Relaxed structures: HfZr2N3

In HfZr2N3, every Zr atom was replaced by Ti, Nb or Mo. Each began in the structure of HfZr2N3, and the atoms and the lattice relaxed within its symmetry.

HfNb2N3 (Immm), unstable to distortion according to a learned potential, relaxed in PBE (CP2K):
{"group": "Immm", "cell": {"a": 3.136, "b": 4.427, "c": 9.683}, "sites": [["Hf", "2d", 0, 0.5, 0], ["N", "2a", 0, 0, 0], ["N", "4i", 0, 0, 0.3446], ["Nb", "4j", 0, 0.5, 0.3192]]}

HfMo2N3 (Immm), unstable to distortion according to a learned potential, relaxed in PBE (CP2K):
{"group": "Immm", "cell": {"a": 3.079, "b": 4.36, "c": 9.73}, "sites": [["Hf", "2d", 0, 0.5, 0], ["Mo", "4j", 0, 0.5, 0.3093], ["N", "2a", 0, 0, 0], ["N", "4i", 0, 0, 0.3453]]}

HfNb2N3 (Immm), held on the lattice of HfZr2N3, relaxed in PBEsol (VASP):
{"group": "Immm", "cell": {"a": 3.205, "b": 4.53, "c": 9.627}, "sites": [["Hf", "2d", 0, 0.5, 0], ["N", "2a", 0, 0, 0], ["N", "4i", 0, 0, 0.3421], ["Nb", "4j", 0, 0.5, 0.3199]]}

HfNb2N3 (Immm), held on the lattice of HfZr2N3, relaxed in PBE (CP2K):
{"group": "Immm", "cell": {"a": 3.235, "b": 4.578, "c": 9.743}, "sites": [["Hf", "2d", 0, 0.5, 0], ["N", "2a", 0, 0, 0], ["N", "4i", 0, 0, 0.3444], ["Nb", "4j", 0, 0.5, 0.3192]]}
